Relaxed structures: Sn5Ge7

In Sn5Ge7, one Sn atom in 15 (next to 1 Ge and 3 Sn) was replaced by Al, Mn or In. All runs used one cell of 36 atoms, in which the atoms and the lattice relaxed.

Al substituting for Sn (next to 1 Ge and 3 Sn) in Sn5Ge7 (P3), 1 in 15, relaxed in r2SCAN:
{"group": "R3", "cell": {"a": 12.716, "c": 21.165}, "sites": [["Al", "3a", 0, 0, 0.8628], ["Ge", "3a", 0, 0, 0.3187], ["Ge", "3a", 0, 0, 0.6518], ["Ge", "3a", 0, 0, 0.9805], ["Ge", "9b", 0.0004, 0.3344, 0.3114], ["Ge", "9b", 0.0028, 0.6688, 0.5185], ["Ge", "9b", 0.003, 0.3345, 0.5273], ["Ge", "9b", 0.2145, 0.4469, 0.0177], ["Ge", "9b", 0.2149, 0.4476, 0.3527], ["Ge", "9b", 0.216, 0.4498, 0.6849], ["Sn", "3a", 0, 0, 0.1942], ["Sn", "3a", 0, 0, 0.5272], ["Sn", "9b", 0.0005, 0.6661, 0.3106], ["Sn", "9b", 0.214, 0.4349, 0.143], ["Sn", "9b", 0.2142, 0.4345, 0.8104], ["Sn", "9b", 0.2189, 0.1066, 0.8118]]}

Mn substituting for Sn (next to 1 Ge and 3 Sn) in Sn5Ge7 (P3), 1 in 15, spin-polarized, relaxed in r2SCAN:
{"group": "R3", "cell": {"a": 12.682, "c": 21.28}, "sites": [["Ge", "3a", 0, 0, 0.3166], ["Ge", "3a", 0, 0, 0.6503], ["Ge", "3a", 0, 0, 0.9859], ["Ge", "9b", 0.0024, 0.3344, 0.3113], ["Ge", "9b", 0.0056, 0.6701, 0.1853], ["Ge", "9b", 0.0069, 0.3376, 0.1942], ["Ge", "9b", 0.2143, 0.4464, 0.6844], ["Ge", "9b", 0.2146, 0.4469, 0.017], ["Ge", "9b", 0.2162, 0.4501, 0.3537], ["Mn", "3a", 0, 0, 0.5347], ["Sn", "3a", 0, 0, 0.1927], ["Sn", "3a", 0, 0, 0.8618], ["Sn", "9b", 0.0023, 0.668, 0.3103], ["Sn", "9b", 0.2128, 0.4341, 0.8094], ["Sn", "9b", 0.2141, 0.1044, 0.4751], ["Sn", "9b", 0.2143, 0.434, 0.4786]]}

In substituting for Sn (next to 1 Ge and 3 Sn) in Sn5Ge7 (P3), 1 in 15, relaxed in r2SCAN:
{"group": "R3", "cell": {"a": 12.751, "c": 21.248}, "sites": [["Ge", "3a", 0, 0, 0.3183], ["Ge", "3a", 0, 0, 0.6521], ["Ge", "3a", 0, 0, 0.9852], ["Ge", "9b", 0.0011, 0.3338, 0.3112], ["Ge", "9b", 0.0021, 0.6687, 0.1853], ["Ge", "9b", 0.0026, 0.3344, 0.1942], ["Ge", "9b", 0.2143, 0.4465, 0.0179], ["Ge", "9b", 0.2146, 0.447, 0.6845], ["Ge", "9b", 0.2154, 0.4486, 0.3528], ["In", "3a", 0, 0, 0.5297], ["Sn", "3a", 0, 0, 0.1936], ["Sn", "3a", 0, 0, 0.8607], ["Sn", "9b", 0.0012, 0.6675, 0.3104], ["Sn", "9b", 0.2137, 0.4347, 0.8099], ["Sn", "9b", 0.214, 0.4338, 0.4778], ["Sn", "9b", 0.2169, 0.4397, 0.1427]]}
